Tetragonal TaMoO5 from first principles

This crystal was derived from RuMoO5 (I4mm; itself made from Ta2O5 by substitution) by replacing Ru by Ta.

How was it computed?
Structure relaxed by PBEsol in the program Quantum ESPRESSO. Relaxed separately: the machine-learned potential SevenNet-0.

Computing times, on virtual CPUs of a shared Intel Xeon (Granite Rapids) server
Method | k-points | One run
PBEsol (Quantum ESPRESSO) | 10×10×10 | 1.7 min on 8 CPUs
r2SCAN (our DFT code) | 10×10×10 | not given
SevenNet-0 | n/a | under 1 s on 1 CPU
One run is the wall time to compute the 7-atom cell from scratch, at fixed geometry with those k-points, plus any analysis of its bands, orbitals and charges, which differs between methods.

A machine-learned potential finds that this structure, once disturbed, distorts and gains at least 104 meV per atom. The density of states is a broadened average over interpolated bands, and can be 20% or more from the value at the Fermi level itself.

What does the calculation predict?
Property | Method and value
Formation energy (eV/atom) | PBEsol gives −2.250
Volume per atom (Å³) | PBEsol gives 18.14, SevenNet-0 gives 19.00
Density of states at E_F (states/eV per atom) | PBEsol gives 0.30

It has no band gap in PBEsol, and the states at the Fermi level are mainly Mo d and Ta d.

What is known of its stability?
At 0 K, SevenNet-0 finds it unstable, with imaginary vibration at the zone centre (down to 457i cm⁻¹).

Where are the atoms?
{"space_group": "I4mm (No. 107)", "abc_angstrom": [5.225, 5.225, 9.302], "angles": [90, 90, 90], "sites": [["O", "2a", 0, 0, 0.0044], ["O", "8c", 0.2472, 0.2472, 0.2481], ["Mo", "2a", 0, 0, 0.2018], ["Ta", "2a", 0, 0, 0.8015]]}